Relaxed structures: Ba2Ag4SbAs3

One point defect at a time was put into Ba2Ag4SbAs3: As vacancy (4-fold site); Ag vacancy (site 3 of 3); Ba vacancy. The perfect cell has 30 atoms. Its lattice was held, and the atoms relaxed.

Ba2Ag4SbAs3 (P-4m2), relaxed in r2SCAN:
{"group": "P-4m2", "cell": {"a": 4.618, "c": 11.409}, "sites": [["Ag", "1a", 0, 0, 0], ["Ag", "1b", 0.5, 0.5, 0], ["Ag", "2g", 0, 0.5, 0.3599], ["As", "1d", 0, 0, 0.5], ["As", "2g", 0, 0.5, 0.1317], ["Ba", "2g", 0, 0.5, 0.7639], ["Sb", "1c", 0.5, 0.5, 0.5]]}

Ba2Ag4SbAs3 (P-4m2), relaxed in PBEsol:
{"group": "P-4m2", "cell": {"a": 4.556, "c": 11.235}, "sites": [["Ag", "1a", 0, 0, 0], ["Ag", "1b", 0.5, 0.5, 0], ["Ag", "2g", 0, 0.5, 0.3593], ["As", "1d", 0, 0, 0.5], ["As", "2g", 0, 0.5, 0.1302], ["Ba", "2g", 0, 0.5, 0.7637], ["Sb", "1c", 0.5, 0.5, 0.5]]}

A neutral As vacancy (4-fold site) in Ba2Ag4SbAs3 (P-4m2), 30-atom cell, relaxed in r2SCAN:
{"group": "C222", "cell": {"a": 6.531, "b": 19.592, "c": 11.409}, "sites": [["Ag", "2a", 0, 0, 0], ["Ag", "2b", 0, 0.5, 0], ["Ag", "4g", 0, 0.1658, 0], ["Ag", "4g", 0, 0.3344, 0], ["Ag", "4k", 0.25, 0.25, 0.3582], ["Ag", "8l", 0.2313, 0.4126, 0.6377], ["As", "4h", 0, 0.3256, 0.5], ["As", "4k", 0.25, 0.25, 0.1305], ["As", "8l", 0.2489, 0.0827, 0.8663], ["Ba", "4k", 0.25, 0.25, 0.7643], ["Ba", "8l", 0.2487, 0.0832, 0.2376], ["Sb", "2c", 0, 0.5, 0.5], ["Sb", "4h", 0, 0.165, 0.5]]}

A neutral As vacancy (4-fold site) in Ba2Ag4SbAs3 (P-4m2), 30-atom cell, relaxed in PBEsol:
{"group": "C222", "cell": {"a": 6.443, "b": 19.33, "c": 11.235}, "sites": [["Ag", "2a", 0, 0, 0], ["Ag", "2b", 0, 0.5, 0], ["Ag", "4g", 0, 0.1674, 0], ["Ag", "4g", 0, 0.3328, 0], ["Ag", "4k", 0.25, 0.25, 0.3624], ["Ag", "8l", 0.2324, 0.4134, 0.6403], ["As", "4h", 0, 0.3293, 0.5], ["As", "4k", 0.25, 0.25, 0.132], ["As", "8l", 0.2491, 0.0831, 0.8692], ["Ba", "4k", 0.25, 0.25, 0.7615], ["Ba", "8l", 0.2485, 0.0834, 0.2369], ["Sb", "2c", 0, 0.5, 0.5], ["Sb", "4h", 0, 0.1627, 0.5]]}

A neutral Ag vacancy (site 3 of 3) in Ba2Ag4SbAs3 (P-4m2), 30-atom cell, relaxed in r2SCAN:
29
Lattice="-4.618 -4.618 0 -9.236 4.618 0 0 0 -11.4089" pbc="T T T"
As -11.545 0 -9.919
As -6.915 -0.012 -9.896
As -2.321 0.012 -9.896
Ba -9.236 2.309 -8.78
Ba -9.248 -2.298 -8.65
Ba -4.606 -2.32 -8.65
Ag -11.545 0 -7.32
Ag -6.89 0.012 -7.275
Ag -2.346 -0.012 -7.275
Sb -6.927 -2.309 -5.694
As -4.618 0 -5.725
As -9.264 0.227 -5.665
As -9.208 4.391 -5.665
Sb -11.215 2.292 -5.612
Sb -7.257 2.326 -5.612
Ag -4.539 -2.304 -4.197
Ag -4.697 2.304 -4.197
Ba -11.545 0 -2.699
Ba -6.978 0.02 -2.736
Ba -2.258 -0.02 -2.736
As -4.612 -2.304 -1.532
As -9.236 2.309 -1.485
As -4.624 2.304 -1.532
Ag -6.927 -2.309 -0.003
Ag -2.307 -2.294 -0.013
Ag -9.224 -0.001 -0.009
Ag -4.618 0 -0.01
Ag -0.012 0.001 -0.009
Ag -6.929 2.294 -0.013

A neutral Ag vacancy (site 3 of 3) in Ba2Ag4SbAs3 (P-4m2), 30-atom cell, relaxed in PBEsol:
29
Lattice="-4.556 -4.556 0 -9.1121 4.5561 0 0 0 -11.2349" pbc="T T T"
As -11.39 0 -9.781
As -6.825 -0.008 -9.762
As -2.287 0.008 -9.762
Ba -9.112 2.278 -8.625
Ba -9.125 -2.265 -8.525
Ba -4.543 -2.291 -8.525
Ag -11.39 0 -7.2
Ag -6.81 0.025 -7.169
Ag -2.302 -0.025 -7.169
Sb -6.834 -2.278 -5.608
As -4.556 0 -5.631
As -9.14 0.122 -5.594
As -9.084 4.434 -5.594
Sb -11.094 2.262 -5.518
Sb -7.13 2.295 -5.518
Ag -4.479 -2.276 -4.113
Ag -4.633 2.276 -4.113
Ba -11.39 0 -2.664
Ba -6.878 0.014 -2.691
Ba -2.234 -0.014 -2.691
As -4.548 -2.275 -1.485
As -9.112 2.278 -1.499
As -4.564 2.275 -1.485
Ag -6.834 -2.278 -0.003
Ag -9.104 0.017 -0.01
Ag -4.556 0 -0.008
Ag -11.371 2.289 -0.012
Ag -6.853 2.267 -0.012
Ag -9.121 4.539 -0.01

A neutral Ba vacancy in Ba2Ag4SbAs3 (P-4m2), 30-atom cell, relaxed in r2SCAN:
29
Lattice="-4.618 -4.618 0 -9.236 4.618 0 0 0 -11.4089" pbc="T T T"
Ag -9.221 0.141 -11.314
Ag -11.41 2.323 -11.32
Ag -7.062 2.295 -11.32
Ag -9.251 4.477 -11.314
As -11.545 0 -9.966
As -6.904 -0.026 -9.929
As -2.332 0.026 -9.929
Ba -9.283 -2.273 -8.738
Ba -4.571 -2.345 -8.738
Ag -11.545 0 -7.388
Ag -6.999 0.021 -7.33
Ag -2.237 -0.021 -7.33
Sb -11.559 2.282 -5.755
Sb -6.913 2.336 -5.755
As -4.577 -4.543 -5.699
Sb -6.927 -2.309 -5.711
As -9.277 -0.075 -5.699
As -4.618 0 -5.711
Ag -9.236 2.309 -4.18
Ag -4.603 -2.293 -4.092
Ag -4.633 2.293 -4.092
Ba -11.545 0 -2.651
Ba -6.938 0.001 -2.683
Ba -2.298 -0.001 -2.683
As -9.236 2.309 -1.562
As -9.255 -2.299 -1.468
As -4.599 -2.319 -1.468
Ag -6.927 -2.309 -0.001
Ag -4.618 0 -0.007

A neutral Ba vacancy in Ba2Ag4SbAs3 (P-4m2), 30-atom cell, relaxed in PBEsol:
29
Lattice="-4.556 -4.556 0 -9.1121 4.5561 0 0 0 -11.2349" pbc="T T T"
Ag -6.834 -2.278 -11.228
Ag -4.556 0 -11.232
Ag -9.105 0.093 -11.172
Ag -11.298 2.285 -11.173
Ag -6.926 2.271 -11.173
Ag -9.12 4.463 -11.172
As -11.39 0 -9.81
As -6.821 -0.014 -9.788
As -2.291 0.014 -9.788
Ba -4.515 -2.313 -8.589
Ba -9.153 -2.243 -8.589
Ag -11.39 0 -7.257
Ag -6.875 0.005 -7.22
Ag -2.237 -0.005 -7.22
Sb -11.377 2.267 -5.667
Sb -6.847 2.29 -5.667
As -4.537 -4.521 -5.617
Sb -6.834 -2.278 -5.614
As -9.132 -0.035 -5.617
As -4.556 0 -5.621
Ag -9.112 2.278 -4.073
Ag -4.529 -2.278 -4.035
Ag -4.583 2.278 -4.035
Ba -11.39 0 -2.632
Ba -6.84 -0.001 -2.647
Ba -2.272 0.001 -2.647
As -9.112 2.278 -1.495
As -9.132 -2.265 -1.435
As -4.536 -2.291 -1.435
